Relaxed structures: Ga3BNAs3

One point defect at a time was put into Ga3BNAs3: As vacancy (next to 4 Ga); Ga-on-As antisite (next to 4 Ga); H interstitial. The perfect cell has 32 atoms. Its lattice was held, and the atoms relaxed.

Ga3BNAs3 (P1), relaxed in r2SCAN:
32
Lattice="-6.0222 -5.5272 -0.0278 -4.956 1.8424 -6.3653 7.0883 -1.8424 -6.3097" pbc="T T T"
Ga 2.038 0 -12.59
B -1.334 -3.685 -10.723
As 0.806 0 -10.613
Ga -4.089 -3.684 -9.63
Ga 1.933 -1.842 -9.602
N -2.123 -3.685 -9.41
N -2.123 0 -9.41
Ga -1.729 -5.528 -8.273
Ga -7.751 -3.685 -8.301
Ga -1.729 -1.843 -8.273
As -5.427 -3.685 -7.669
As 0.595 -5.527 -7.642
As 0.595 -1.843 -7.642
Ga 0.972 -3.685 -6.253
Ga -5.05 -1.842 -6.28
Ga 0.972 0 -6.253
As -2.713 -5.528 -5.682
As -8.735 -3.685 -5.71
As 3.309 -3.685 -5.655
As -2.713 -1.843 -5.682
B -2.4 -3.685 -4.386
B 3.622 -1.843 -4.358
B -2.4 0 -4.386
As -0.261 -3.684 -4.275
As -6.283 -1.842 -4.303
As -0.261 0 -4.275
Ga -5.155 -3.684 -3.293
Ga 0.867 -1.842 -3.265
N -3.189 -3.685 -3.073
N -3.189 0 -3.073
Ga -2.795 -1.843 -1.935
As -0.471 -1.843 -1.304

Ga3BNAs3 (P1), relaxed in PBEsol:
32
Lattice="-6.0182 -5.4835 -0.0252 -4.9497 1.8276 -6.3626 7.0868 -1.8282 -6.313" pbc="T T T"
Ga 2.048 -0.001 -12.575
B -1.334 -3.656 -10.726
As 0.789 0.001 -10.609
Ga -4.069 -3.655 -9.627
Ga 1.949 -1.827 -9.602
N -2.112 -3.656 -9.414
N -2.112 -0.001 -9.414
Ga -1.734 -5.484 -8.286
Ga -7.753 -3.656 -8.311
Ga -1.734 -1.828 -8.286
As 0.598 -5.485 -7.65
As -5.42 -3.657 -7.675
As 0.598 -1.829 -7.65
Ga -5.039 -1.829 -6.262
Ga 0.979 -3.657 -6.237
Ga 0.979 -0.001 -6.237
As -2.694 -5.484 -5.67
As -8.712 -3.656 -5.694
As -2.694 -1.828 -5.669
As 3.325 -3.656 -5.645
B -2.402 -3.656 -4.388
B 3.616 -1.828 -4.363
B -2.402 0 -4.388
As -0.28 -3.655 -4.272
As -6.298 -1.827 -4.297
As -0.28 0.001 -4.272
Ga -5.137 -3.654 -3.289
Ga 0.881 -1.827 -3.264
N -3.181 -3.656 -3.076
N -3.181 0 -3.076
Ga -2.803 -1.828 -1.948
As -0.47 -1.829 -1.312

A neutral As vacancy (next to 4 Ga) in Ga3BNAs3 (P1), 32-atom cell, relaxed in r2SCAN:
31
Lattice="-6.0222 -5.5272 -0.0278 -4.956 1.8424 -6.3653 7.0883 -1.8424 -6.3097" pbc="T T T"
Ga -3.977 -5.498 -12.542
B -1.347 -4.144 -10.611
As 0.723 -0.067 -10.524
Ga -4.063 -3.693 -9.678
N -2.194 -4.133 -9.473
Ga 1.787 -1.841 -9.164
Ga -7.71 -3.614 -8.419
Ga -1.727 -5.642 -8.241
Ga -1.418 -1.789 -8.13
As -5.409 -3.75 -7.667
As 0.619 -5.43 -7.611
Ga 1.006 -3.221 -6.587
Ga 0.988 -0.371 -6.528
Ga -5.041 -1.872 -6.185
As -2.715 -5.488 -5.814
As -8.715 -3.809 -5.769
As 3.27 -3.528 -5.75
As -2.72 -1.826 -5.545
As -0.192 -3.641 -4.445
B 3.591 -1.62 -4.428
As -0.282 -0.03 -4.425
B -2.394 -3.537 -4.316
B -2.491 -0.096 -4.303
As -6.376 -1.795 -4.187
Ga -5.146 -3.734 -3.319
Ga 0.895 -1.794 -3.267
N 2.792 -1.486 -3.188
N -3.169 -3.661 -3.036
N -3.203 -0.033 -2.956
Ga -2.807 -1.755 -1.835
As -0.451 -1.851 -1.285

A neutral As vacancy (next to 4 Ga) in Ga3BNAs3 (P1), 32-atom cell, relaxed in PBEsol:
31
Lattice="-6.0182 -5.4835 -0.0252 -4.9497 1.8276 -6.3626 7.0868 -1.8282 -6.313" pbc="T T T"
Ga -3.978 -5.449 -12.519
B -1.38 -3.895 -10.7
As 0.721 -0.087 -10.489
Ga -4.066 -3.628 -9.674
N -2.183 -3.978 -9.489
Ga 1.825 -1.829 -9.1
Ga -7.729 -3.614 -8.379
Ga -1.724 -5.54 -8.29
Ga -1.363 -1.809 -8.192
As -5.407 -3.737 -7.658
As 0.618 -5.381 -7.629
Ga 1.028 -3.194 -6.585
Ga 1.014 -0.414 -6.542
Ga -5.027 -1.864 -6.16
As -2.693 -5.454 -5.775
As -8.699 -3.74 -5.744
As 3.284 -3.598 -5.67
As -2.694 -1.818 -5.558
As -0.234 -3.616 -4.474
As -0.301 -0.033 -4.458
B 3.591 -1.665 -4.401
B -2.411 -3.556 -4.341
B -2.489 -0.084 -4.301
As -6.373 -1.745 -4.167
Ga -5.141 -3.714 -3.338
Ga 0.888 -1.794 -3.273
N 2.791 -1.538 -3.16
N -3.171 -3.642 -3.035
N -3.185 -0.026 -2.953
Ga -2.806 -1.806 -1.86
As -0.453 -1.839 -1.285

A neutral Ga-on-As antisite (next to 4 Ga) in Ga3BNAs3 (P1), 32-atom cell, relaxed in r2SCAN:
32
Lattice="-6.0222 -5.5272 -0.0278 -4.956 1.8424 -6.3653 7.0883 -1.8424 -6.3097" pbc="T T T"
B -1.364 -3.772 -10.761
As 0.768 -0.03 -10.616
Ga -4.104 -3.749 -9.631
Ga 2.002 -1.85 -9.581
N -2.162 -3.812 -9.482
N -2.158 0.132 -9.462
Ga -1.666 -1.884 -8.361
Ga -1.746 -5.55 -8.331
Ga -7.762 -3.681 -8.333
As -5.434 -3.77 -7.654
Ga 0.627 -1.84 -7.716
As 0.569 -5.432 -7.625
Ga -5.016 -1.876 -6.255
Ga 0.963 -7.338 -6.247
Ga 1.022 -0.065 -6.166
Ga 0.963 -3.611 -6.149
As -8.731 -3.707 -5.776
As -2.666 -5.5 -5.714
As 3.302 -3.669 -5.652
As -2.683 -1.859 -5.653
B 3.592 -1.77 -4.381
B -2.374 -0.028 -4.421
B -2.415 -3.635 -4.348
As -6.316 -1.833 -4.31
As -0.279 -3.687 -4.188
As -0.267 0.02 -4.238
Ga -5.156 -3.643 -3.268
Ga 0.859 -1.814 -3.226
N -3.131 0.007 -3.108
N -3.199 -3.682 -3.044
Ga -2.825 -1.816 -1.912
As -0.493 -1.85 -1.272

A neutral Ga-on-As antisite (next to 4 Ga) in Ga3BNAs3 (P1), 32-atom cell, relaxed in PBEsol:
32
Lattice="-6.0182 -5.4835 -0.0252 -4.9497 1.8276 -6.3626 7.0868 -1.8282 -6.313" pbc="T T T"
B -1.37 -3.722 -10.775
As 0.755 -0.042 -10.606
Ga -4.093 -3.725 -9.628
Ga 2.034 -1.845 -9.604
N -2.156 -3.761 -9.489
N -2.153 0.107 -9.457
Ga -1.681 -1.852 -8.4
Ga -1.737 -5.496 -8.344
Ga -7.755 -3.654 -8.328
Ga 0.618 -1.835 -7.766
As 0.578 -5.338 -7.618
As -5.421 -3.788 -7.646
Ga 0.957 -7.255 -6.239
Ga -5.004 -1.885 -6.247
Ga 0.97 -3.525 -6.104
Ga 1.042 -0.124 -6.136
As -8.716 -3.673 -5.765
As -2.635 -5.462 -5.692
As -2.66 -1.848 -5.654
As 3.322 -3.638 -5.639
B -2.421 -3.62 -4.353
B 3.587 -1.773 -4.38
B -2.369 -0.019 -4.438
As -6.331 -1.816 -4.313
As -0.307 -3.662 -4.163
As -0.279 0.024 -4.228
Ga -5.146 -3.606 -3.262
Ga 0.856 -1.8 -3.211
N -3.109 0.015 -3.12
N -3.195 -3.66 -3.046
Ga -2.831 -1.802 -1.934
As -0.499 -1.835 -1.262

A neutral H interstitial in Ga3BNAs3 (P1), 32-atom cell, relaxed in r2SCAN:
33
Lattice="-6.0222 -5.5272 -0.0278 -4.956 1.8424 -6.3653 7.0883 -1.8424 -6.3097" pbc="T T T"
B -1.371 -3.518 -10.684
As 0.826 -0.185 -10.488
Ga -4.127 -3.744 -9.634
N 4.076 -1.287 -9.583
N -2.152 -3.564 -9.38
N -2.188 -0.008 -9.383
Ga 2.284 -2.273 -9.335
Ga -1.648 -5.201 -8.338
Ga -7.779 -3.79 -8.324
Ga -1.799 -1.749 -8.216
As -5.451 -3.663 -7.671
As 0.579 -1.832 -7.695
As 0.623 -5.49 -7.621
Ga -5.087 -1.754 -6.342
Ga 1.065 -0.002 -6.318
Ga 0.973 -3.634 -6.217
Ga 6.863 -1.883 -6.203
As -8.791 -3.554 -5.897
As -2.652 -5.577 -5.733
As -2.752 -1.739 -5.72
As 3.286 -3.672 -5.552
B -2.328 0.337 -4.632
As -0.265 -0.017 -4.412
B -2.422 -3.93 -4.349
As -0.323 -3.738 -4.281
B 3.623 -1.908 -4.302
As -6.31 -1.843 -4.338
Ga -5.197 -3.766 -3.337
Ga 0.756 -1.866 -3.229
N -3.232 -3.988 -3.099
H -2.49 -0.073 -2.653
Ga -3.191 -2.192 -1.894
As -0.755 -1.805 -1.38

A neutral H interstitial in Ga3BNAs3 (P1), 32-atom cell, relaxed in PBEsol:
33
Lattice="-6.0182 -5.4835 -0.0252 -4.9497 1.8276 -6.3626 7.0868 -1.8282 -6.313" pbc="T T T"
B -1.381 -3.513 -10.698
As 0.814 -0.216 -10.466
Ga -4.116 -3.725 -9.649
N 4.095 -1.292 -9.574
N -2.152 -3.538 -9.388
N -2.179 -0.007 -9.384
Ga 2.305 -2.277 -9.341
Ga -1.638 -5.164 -8.332
Ga -7.764 -3.752 -8.332
Ga -1.805 -1.754 -8.229
As -5.435 -3.618 -7.678
As 0.58 -1.806 -7.726
As 0.643 -5.436 -7.623
Ga -4.937 -5.481 -6.344
Ga -5.087 -1.719 -6.327
Ga 0.978 -3.578 -6.209
Ga 6.854 -1.86 -6.182
As -8.778 -3.514 -5.874
As -2.626 -5.533 -5.719
As -2.746 -1.747 -5.676
As 3.298 -3.637 -5.552
B -2.327 0.319 -4.62
B -2.433 -3.842 -4.374
As -0.274 -0.03 -4.424
As -0.336 -3.707 -4.282
B 3.621 -1.879 -4.305
As -6.332 -1.826 -4.334
Ga -5.188 -3.741 -3.348
Ga 0.772 -1.855 -3.228
N -3.227 -3.948 -3.11
H -2.463 -0.106 -2.633
Ga -3.214 -2.194 -1.881
As -0.765 -1.77 -1.394
